Crystal record: InSbS3 (P3m1)

InSbS3 was derived from InSbSe3 (Cm; itself made from In2Se3 by substitution) by replacing Se by S.

Method
r2SCAN+D3(BJ): meta-GGA DFT (our DFT code), gave the structure
HSE06+D3(BJ): hybrid DFT (our DFT code), at the r2SCAN+D3(BJ) geometry
rVV10: plane-wave DFT (our DFT code), relaxed for itself

Computing times, on virtual CPUs of a shared AMD EPYC server
Method | k-points | One run
r2SCAN+D3(BJ) (our DFT code) | 7×7×3 | 18 s on 1 CPU
r2SCAN+D3(BJ) (GPAW) | 7×7×3 | not given
rVV10 (our DFT code) | 7×7×3 | 11 s on 1 CPU
r2SCAN+SOC (our DFT code) | 7×7×3 | 30 s on 1 CPU
TASK (VASP) | 7×7×3 | not given
N12-SX (VASP) | 4×4×2 | not given
HSE06+D3(BJ) (our DFT code) | 7×7×3 | 45 s on 2 CPUs
RPA@r2SCAN (VASP) | n/a | not given
One run is the wall time to compute the 5-atom cell from scratch, at fixed geometry with those k-points, plus any analysis of its bands, orbitals and charges, which differs between methods. The RPA's time for a cell covers about twenty starts of its program, on the primitive cell and several k-meshes, which count as one run.

Spin-orbit coupling is left out of the properties listed below, though the crystal holds Sb. The formation energy's elemental references include the S8 molecule.

Structure
The crystal is trigonal (P3m1). Its primitive cell in extended XYZ format, in Å:
5
Lattice="3.3355 -1.9258 0.0049 3.3355 1.9258 0.0049 -0.0134 0 9.1039" pbc="T T T"
S -0.013 0 9.012
S 4.443 0 3.16
S 2.215 0 6.1
In 4.437 0 7.313
Sb 2.221 0 1.746

In has 6 S at 2.53 to 2.80 Å; Sb has 6 S at 2.63 to 2.88 Å.

Stability
At 0 K, rVV10 finds no imaginary vibration at the zone centre. The RPA's numerical error is about 5 meV per atom in a crystal with a clear gap and 15 in one without, or at times three times that, so it doesn't resolve smaller differences. In RPA@r2SCAN (VASP), at the r2SCAN+D3(BJ) geometry, this crystal's formation energy from the elements is −0.545 eV/atom.

Properties
Property | r2SCAN+D3(BJ) | HSE06+D3(BJ) | rVV10
Band gap (eV) | 1.04 | 1.28 | 0.72
Formation energy (eV/atom) | −0.576 | n/a | −0.510
Volume per atom (Å³) | 23.39 | n/a | 24.39
Bulk modulus (GPa) | n/a | n/a | 40
Harmonic-mean electron mass (m_e) | 0.262 | 0.238 | 0.241
Harmonic-mean hole mass (m_e) | 0.77 | 0.75 | n/a

In r2SCAN+D3(BJ) the gap is indirect; the valence edge is mainly S p; the conduction edge is mainly Sb p and S s. The cohesive energies that follow leave out zero-point motion and spin-orbit coupling. Auxiliary-field quantum Monte Carlo (AFQMC, in our DFT code with VASP) gives a cohesive energy of 3.38 ± 0.10 eV/atom at the r2SCAN+D3(BJ) geometry, while PBEsol gives 3.61, r2SCAN gives 3.24, Hartree-Fock gives 1.32 and the RPA on Hartree-Fock's orbitals gives 2.85.

Experiment
A sample of this composition has been made, with a cell that fits Pnma (quoted by Materials Cloud (n.d.)).